Relaxed structures: Y4PdAg2Ga

Films of Y4PdAg2Ga with (10-10) faces were cut to different thicknesses. Each has the bulk's composition, and bare surfaces. Indices refer to the conventional cell of the ordered crystal (R-3m). On the cubic axes of the simpler crystal in which Ga and Pd aren't told apart, (10-10) is of the type {211}. The in-plane lattice was held at the bulk's, and all atoms relaxed.

The (10-10) surface of Y4PdAg2Ga (R-3m), 4.3 Å film, relaxed in r2SCAN:
24
Lattice="5.0612 0 0 0 24.8238 0 0 0 15.8891" pbc="T T F"
Y 2.531 23.526 6.245
Ag 2.531 2.073 6.526
Y 2.531 17.433 6.505
Y 2.531 5.197 6.6
Y 2.531 11.037 6.555
Ag 2.531 14.369 6.671
Ga 2.531 20.568 6.814
Pd 2.531 8.24 7.264
Ag 0 22.569 7.656
Y 0 0.935 7.822
Ga 0 4.137 7.945
Y 0 13.558 7.856
Pd 0 16.549 7.945
Y 0 19.54 8.033
Y 0 7.339 8.067
Ag 0 10.53 8.233
Pd 2.531 0.034 8.625
Ga 2.531 12.53 9.075
Ag 2.531 18.729 9.218
Y 2.531 3.078 9.29
Y 2.531 22.062 9.334
Ag 2.531 6.202 9.363
Y 2.531 15.666 9.384
Y 2.531 9.573 9.644

The (10-10) surface of Y4PdAg2Ga (R-3m), 4.3 Å film, relaxed in PBEsol:
24
Lattice="5.0046 0 0 0 24.5357 0 0 0 15.8891" pbc="T T F"
Y 2.502 23.337 6.272
Y 2.502 17.216 6.513
Ag 2.502 2.076 6.588
Y 2.502 5.125 6.583
Y 2.502 10.89 6.587
Ag 2.502 14.187 6.711
Ga 2.502 20.367 6.804
Pd 2.502 8.124 7.214
Ag 0 22.261 7.574
Y 0 0.928 7.854
Ga 0 4.089 7.945
Y 0 13.418 7.876
Pd 0 16.357 7.945
Y 0 7.251 8.035
Y 0 19.296 8.013
Ag 0 10.453 8.315
Pd 2.502 0.054 8.675
Ga 2.502 12.347 9.085
Ag 2.502 18.527 9.178
Y 2.502 3.053 9.306
Ag 2.502 6.103 9.301
Y 2.502 21.824 9.302
Y 2.502 15.499 9.376
Y 2.502 9.377 9.617

The (10-10) surface of Y4PdAg2Ga (R-3m), 5.8 Å film, relaxed in r2SCAN:
32
Lattice="5.0612 0 0 0 24.8238 0 0 0 17.3336" pbc="T T F"
Y 2.531 5.054 6.53
Y 2.531 23.432 6.548
Y 2.531 11.064 6.575
Ag 2.531 14.263 6.583
Y 2.531 17.353 6.61
Ga 2.531 20.442 6.604
Ag 2.531 1.952 6.706
Pd 2.531 8.135 6.941
Y 0 7.376 7.739
Y 0 13.55 7.825
Y 0 19.714 7.751
Y 0 1.093 7.879
Ga 0 4.267 7.918
Ag 0 10.52 8.044
Ag 0 22.831 8.094
Pd 0 16.801 8.262
Pd 2.531 24.572 9.072
Ag 2.531 18.542 9.239
Ag 2.531 6.029 9.289
Ga 2.531 12.282 9.416
Y 2.531 3 9.508
Y 2.531 15.456 9.455
Y 2.531 9.173 9.594
Y 2.531 21.659 9.583
Pd 0 8.414 10.392
Ag 0 14.597 10.628
Ga 0 20.931 10.73
Y 0 24.02 10.723
Ag 0 2.286 10.751
Y 0 5.485 10.758
Y 0 11.496 10.804
Y 0 17.941 10.786

The (10-10) surface of Y4PdAg2Ga (R-3m), 5.8 Å film, relaxed in PBEsol:
32
Lattice="5.0046 0 0 0 24.5357 0 0 0 17.3336" pbc="T T F"
Y 2.502 5.035 6.513
Y 2.502 10.936 6.603
Ag 2.502 14.105 6.644
Y 2.502 17.151 6.638
Ga 2.502 20.249 6.639
Y 2.502 23.224 6.562
Ag 2.502 1.978 6.731
Pd 2.502 8.047 6.948
Y 0 7.281 7.754
Y 0 19.453 7.776
Y 0 1.075 7.881
Ga 0 4.21 7.915
Y 0 13.374 7.851
Ag 0 10.382 8.082
Ag 0 22.538 8.073
Pd 0 16.58 8.252
Pd 2.502 24.313 9.081
Ag 2.502 5.975 9.251
Ag 2.502 18.355 9.26
Ga 2.502 12.147 9.419
Y 2.502 2.983 9.483
Y 2.502 15.282 9.452
Y 2.502 9.076 9.579
Y 2.502 21.44 9.558
Pd 0 8.31 10.385
Ag 0 14.379 10.603
Ag 0 2.252 10.69
Y 0 5.421 10.731
Ga 0 20.643 10.695
Y 0 23.742 10.695
Y 0 11.322 10.821
Y 0 17.668 10.772

The (10-10) surface of Y4PdAg2Ga (R-3m), 7.2 Å film, relaxed in r2SCAN:
40
Lattice="5.0612 0 0 0 24.8238 0 0 0 18.7782" pbc="T T F"
Y 2.531 5.194 6.504
Ag 2.531 14.292 6.473
Y 2.531 17.508 6.499
Ag 2.531 1.955 6.563
Y 2.531 11.116 6.612
Y 2.531 23.565 6.57
Ga 2.531 20.562 6.713
Pd 2.531 8.139 7.006
Ga 0 4.175 7.716
Y 0 13.512 7.809
Y 0 1.012 7.909
Y 0 19.673 7.865
Y 0 7.265 7.957
Pd 0 16.734 8.019
Ag 0 22.791 7.969
Ag 0 10.461 8.094
Y 2.531 15.563 9.234
Y 2.531 3.062 9.273
Ag 2.531 18.695 9.273
Pd 2.531 0 9.389
Ga 2.531 12.412 9.389
Ag 2.531 6.129 9.505
Y 2.531 9.261 9.544
Y 2.531 21.762 9.505
Ag 0 14.363 10.684
Ag 0 2.033 10.81
Pd 0 8.09 10.759
Y 0 17.558 10.821
Y 0 5.151 10.913
Y 0 23.811 10.869
Y 0 11.312 10.969
Ga 0 20.649 11.062
Pd 2.531 16.685 11.772
Ga 2.531 4.262 12.065
Y 2.531 1.259 12.209
Y 2.531 13.708 12.166
Ag 2.531 22.869 12.215
Y 2.531 7.316 12.28
Ag 2.531 10.531 12.305
Y 2.531 19.63 12.274

The (10-10) surface of Y4PdAg2Ga (R-3m), 7.2 Å film, relaxed in PBEsol:
40
Lattice="5.0046 0 0 0 24.5357 0 0 0 18.7782" pbc="T T F"
Y 2.502 5.143 6.533
Ag 2.502 14.126 6.521
Y 2.502 17.284 6.538
Ag 2.502 1.975 6.615
Y 2.502 10.985 6.628
Y 2.502 23.358 6.607
Ga 2.502 20.356 6.731
Pd 2.502 8.051 7.016
Ga 0 4.132 7.764
Y 0 13.347 7.821
Y 0 19.407 7.882
Ag 0 22.456 7.921
Y 0 1.004 7.95
Y 0 7.189 7.962
Pd 0 16.516 8.031
Ag 0 10.348 8.115
Y 2.502 15.373 9.245
Y 2.502 3.014 9.293
Ag 2.502 18.492 9.296
Pd 2.502 0 9.389
Ga 2.502 12.268 9.389
Ag 2.502 6.044 9.482
Y 2.502 9.163 9.533
Y 2.502 21.522 9.485
Pd 0 8.02 10.747
Ag 0 14.187 10.663
Y 0 17.347 10.816
Y 0 23.532 10.828
Ag 0 2.079 10.857
Y 0 5.129 10.896
Y 0 11.189 10.957
Ga 0 20.404 11.014
Pd 2.502 16.485 11.762
Ga 2.502 4.18 12.047
Y 2.502 1.178 12.171
Y 2.502 7.252 12.24
Y 2.502 13.551 12.15
Y 2.502 19.393 12.246
Ag 2.502 22.56 12.163
Ag 2.502 10.41 12.257
